Relaxed structures: Au2CuSn3

Biaxial strain was applied to Au2CuSn3 in the (010) plane. Positive strain is tensile. Indices refer to the conventional cell of the ordered crystal (Cm). On the hexagonal axes of the simpler crystal in which Cu and Au aren't told apart, (010) is of the type {11-20}. The atoms and the rest of the lattice relaxed, so that the only stress is the imposed one.

Au2CuSn3 (Cm), relaxed in PBEsol (VASP):
{"group": "Cm", "cell": {"a": 12.999, "b": 4.29, "c": 9.1, "beta": 91.34}, "sites": [["Au", "2a", 0.0131, 0.5, 0.4976], ["Au", "2a", 0.1631, 0, 0.8329], ["Au", "2a", 0.3363, 0, 0.6638], ["Au", "2a", 0.4958, 0.5, 0.0165], ["Cu", "2a", 0.1692, 0.5, 0.3212], ["Cu", "2a", 0.3245, 0.5, 0.1681], ["Sn", "2a", 0.0265, 0.5, 0.81], ["Sn", "2a", 0.1479, 0, 0.5094], ["Sn", "2a", 0.1993, 0, 0.1498], ["Sn", "2a", 0.3035, 0.5, 0.8687], ["Sn", "2a", 0.3608, 0.5, 0.4614], ["Sn", "2a", 0.4601, 0, 0.2007]]}

Au2CuSn3 (Cm), -1% biaxial strain in the (010) plane, relaxed in r2SCAN (VASP):
{"group": "Cm", "cell": {"a": 12.981, "b": 4.364, "c": 9.062, "beta": 91.5}, "sites": [["Au", "2a", 0.0147, 0.5, 0.4975], ["Au", "2a", 0.1624, 0, 0.8328], ["Au", "2a", 0.3365, 0, 0.6635], ["Au", "2a", 0.4954, 0.5, 0.0181], ["Cu", "2a", 0.1697, 0.5, 0.3204], ["Cu", "2a", 0.3236, 0.5, 0.1677], ["Sn", "2a", 0.0272, 0.5, 0.8121], ["Sn", "2a", 0.1475, 0, 0.5068], ["Sn", "2a", 0.2005, 0, 0.1522], ["Sn", "2a", 0.3023, 0.5, 0.8665], ["Sn", "2a", 0.3628, 0.5, 0.4633], ["Sn", "2a", 0.4572, 0, 0.1992]]}

Au2CuSn3 (Cm), -1% biaxial strain in the (010) plane, relaxed in PBEsol (VASP):
{"group": "Cm", "cell": {"a": 12.869, "b": 4.342, "c": 9.01, "beta": 91.33}, "sites": [["Au", "2a", 0.014, 0.5, 0.4986], ["Au", "2a", 0.1626, 0, 0.8322], ["Au", "2a", 0.3362, 0, 0.6633], ["Au", "2a", 0.496, 0.5, 0.018], ["Cu", "2a", 0.169, 0.5, 0.3201], ["Cu", "2a", 0.3242, 0.5, 0.1675], ["Sn", "2a", 0.0269, 0.5, 0.813], ["Sn", "2a", 0.147, 0, 0.5071], ["Sn", "2a", 0.2005, 0, 0.1511], ["Sn", "2a", 0.3026, 0.5, 0.8664], ["Sn", "2a", 0.362, 0.5, 0.463], ["Sn", "2a", 0.459, 0, 0.1996]]}

Au2CuSn3 (Cm), -2% biaxial strain in the (010) plane, relaxed in r2SCAN (VASP):
{"group": "Cm", "cell": {"a": 12.85, "b": 4.414, "c": 8.97, "beta": 91.5}, "sites": [["Au", "2a", 0.0153, 0.5, 0.4982], ["Au", "2a", 0.162, 0, 0.8322], ["Au", "2a", 0.3363, 0, 0.663], ["Au", "2a", 0.4956, 0.5, 0.0192], ["Cu", "2a", 0.1696, 0.5, 0.3197], ["Cu", "2a", 0.3235, 0.5, 0.1674], ["Sn", "2a", 0.0277, 0.5, 0.8147], ["Sn", "2a", 0.1463, 0, 0.505], ["Sn", "2a", 0.2016, 0, 0.1535], ["Sn", "2a", 0.3015, 0.5, 0.8642], ["Sn", "2a", 0.3639, 0.5, 0.465], ["Sn", "2a", 0.4567, 0, 0.1979]]}

Au2CuSn3 (Cm), -2% biaxial strain in the (010) plane, relaxed in PBEsol (VASP):
{"group": "Cm", "cell": {"a": 12.739, "b": 4.393, "c": 8.919, "beta": 91.33}, "sites": [["Au", "2a", 0.0148, 0.5, 0.4994], ["Au", "2a", 0.162, 0, 0.8316], ["Au", "2a", 0.3361, 0, 0.6627], ["Au", "2a", 0.4961, 0.5, 0.0194], ["Cu", "2a", 0.1689, 0.5, 0.3192], ["Cu", "2a", 0.324, 0.5, 0.1672], ["Sn", "2a", 0.0273, 0.5, 0.8158], ["Sn", "2a", 0.146, 0, 0.5051], ["Sn", "2a", 0.2017, 0, 0.1523], ["Sn", "2a", 0.3019, 0.5, 0.8642], ["Sn", "2a", 0.3632, 0.5, 0.4646], ["Sn", "2a", 0.4581, 0, 0.1985]]}

Au2CuSn3 (Cm), -3% biaxial strain in the (010) plane, relaxed in r2SCAN (VASP):
{"group": "Cm", "cell": {"a": 12.719, "b": 4.468, "c": 8.879, "beta": 91.5}, "sites": [["Au", "2a", 0.0158, 0.5, 0.4988], ["Au", "2a", 0.1615, 0, 0.8316], ["Au", "2a", 0.3361, 0, 0.6625], ["Au", "2a", 0.4957, 0.5, 0.0202], ["Cu", "2a", 0.1697, 0.5, 0.3192], ["Cu", "2a", 0.3234, 0.5, 0.1672], ["Sn", "2a", 0.0283, 0.5, 0.8175], ["Sn", "2a", 0.145, 0, 0.5032], ["Sn", "2a", 0.2027, 0, 0.155], ["Sn", "2a", 0.3005, 0.5, 0.8621], ["Sn", "2a", 0.365, 0.5, 0.4667], ["Sn", "2a", 0.4563, 0, 0.1961]]}

Au2CuSn3 (Cm), -3% biaxial strain in the (010) plane, relaxed in PBEsol (VASP):
{"group": "Cm", "cell": {"a": 12.609, "b": 4.445, "c": 8.828, "beta": 91.33}, "sites": [["Au", "2a", 0.0156, 0.5, 0.5003], ["Au", "2a", 0.1614, 0, 0.8309], ["Au", "2a", 0.336, 0, 0.6623], ["Au", "2a", 0.4962, 0.5, 0.0206], ["Cu", "2a", 0.1688, 0.5, 0.3182], ["Cu", "2a", 0.3237, 0.5, 0.167], ["Sn", "2a", 0.0278, 0.5, 0.8186], ["Sn", "2a", 0.1449, 0, 0.5032], ["Sn", "2a", 0.203, 0, 0.1535], ["Sn", "2a", 0.3009, 0.5, 0.8621], ["Sn", "2a", 0.3642, 0.5, 0.4661], ["Sn", "2a", 0.4576, 0, 0.1971]]}

Au2CuSn3 (Cm), -3% biaxial strain in the (010) plane, other dimensions held, relaxed in r2SCAN (VASP):
{"group": "Cm", "cell": {"a": 12.719, "b": 4.314, "c": 8.879, "beta": 91.5}, "sites": [["Au", "2a", 0.0156, 0.5, 0.5], ["Au", "2a", 0.1615, 0, 0.8305], ["Au", "2a", 0.3365, 0, 0.6635], ["Au", "2a", 0.4959, 0.5, 0.0194], ["Cu", "2a", 0.169, 0.5, 0.3188], ["Cu", "2a", 0.3236, 0.5, 0.1674], ["Sn", "2a", 0.0269, 0.5, 0.8151], ["Sn", "2a", 0.1479, 0, 0.5039], ["Sn", "2a", 0.2011, 0, 0.1515], ["Sn", "2a", 0.3017, 0.5, 0.8659], ["Sn", "2a", 0.3632, 0.5, 0.4635], ["Sn", "2a", 0.4571, 0, 0.2005]]}

Au2CuSn3 (Cm), -3% biaxial strain in the (010) plane, other dimensions held, relaxed in PBEsol (VASP):
{"group": "Cm", "cell": {"a": 12.609, "b": 4.289, "c": 8.828, "beta": 91.33}, "sites": [["Au", "2a", 0.0156, 0.5, 0.5017], ["Au", "2a", 0.1612, 0, 0.8292], ["Au", "2a", 0.3363, 0, 0.6634], ["Au", "2a", 0.4965, 0.5, 0.02], ["Cu", "2a", 0.168, 0.5, 0.3176], ["Cu", "2a", 0.3241, 0.5, 0.1672], ["Sn", "2a", 0.0263, 0.5, 0.8165], ["Sn", "2a", 0.148, 0, 0.5035], ["Sn", "2a", 0.2014, 0, 0.1501], ["Sn", "2a", 0.302, 0.5, 0.8659], ["Sn", "2a", 0.3625, 0.5, 0.4632], ["Sn", "2a", 0.4582, 0, 0.2016]]}
